CuFeBi (P4/nmm)

CuFeBi was derived from CuFeSb (P4/nmm) by replacing Sb by Bi.

Structure relaxed by PBEsol in the program VASP. Also run on that structure: the hybrid HSE06 (our DFT code).

Computing times, on virtual CPUs of a shared AMD EPYC server
Method | k-points | One run
PBEsol (VASP) | 9×9×6 | not given
SCAN+rVV10 (VASP) | 9×9×6 | not given
r2SCAN (our DFT code) | 9×9×6 | 56 s on 1 CPU
HSE06 (our DFT code) | 7×7×5 | 50 s on 6 CPUs
PBEsol+DMFT (w2dynamics) | 12×12×8 | not given
One run is the wall time to compute the 6-atom cell from scratch, at fixed geometry with those k-points, plus any analysis of its bands, orbitals and charges, which differs between methods. DMFT's k-points and times are for primitive cells, which can have fewer atoms, and one run covers its bands and all the iterations of its loop.

The anisotropy is the energy with the spins across an axis, as a mean over such directions, less that with them along it. Here that axis is the crystal's main axis of symmetry. It is the spin-orbit part alone, with no dipolar or shape energy, for a perfectly ordered crystal at 0 K, from the magnetic force theorem on a finer k-mesh than the one listed (in the first method, 17×17×10). In tests on 17 metals, PBEsol gave the measured sign for 16, but came within a factor of two for only 10. HSE06 tends to make a metal's bands too wide and its moments too large, so a GGA is often nearer to measurement. Bulk CuFeBi was computed with parallel spins. At its relaxed geometry under PBEsol, the lower of two antiparallel starts ends about 30 meV per magnetic atom higher, and no other order was tried.

Method | Formation energy (eV/atom) | Spin moment per atom (μB) | Volume per atom (Å³) | Magnetocrystalline anisotropy (positive for an easy axis), in meV/atom
PBEsol | 0.188 | 0.80 | 16.79 | −0.226
HSE06 | n/a | 0.92 | n/a | n/a

It has no band gap in PBEsol. It has none in HSE06 either. In our DFT code, PBEsol gives a magnetocrystalline anisotropy (positive for an easy axis) of −0.278 meV/atom. With levels on about a quarter more k-points along each axis than its usual fine mesh, PBEsol gives a magnetocrystalline anisotropy (positive for an easy axis) of −0.197 meV/atom. rVV10 in our DFT code disagrees on the magnetocrystalline anisotropy (positive for an easy axis), giving −0.320 meV/atom. Dynamical mean-field theory (PBEsol+DMFT in w2dynamics; U = 6.6 eV and J = 0.82 eV on Fe d) describes the paramagnet at 600 K. Such results depend on U and J. The paramagnet is a metal whose carriers scatter strongly off the large moments of Fe, so no mass enhancement is given. It has unscreened d moments of up to 2.0 μB.

At 0 K, PBEsol finds no imaginary vibration at the zone centre, though the machine-learned potential PET-OMat-S finds a vibration that is very soft or unstable. In PBEsol it is unstable against its elements.

The crystal is tetragonal (P4/nmm). Its primitive cell in extended XYZ format, in Å:
6
Lattice="3.9263 0 0 0 3.9263 0 0 0 6.536" pbc="T T T"
Fe 0 0 0
Fe 1.963 1.963 0
Cu 1.963 0 1.587
Cu 0 1.963 4.949
Bi 1.963 0 4.5
Bi 0 1.963 2.036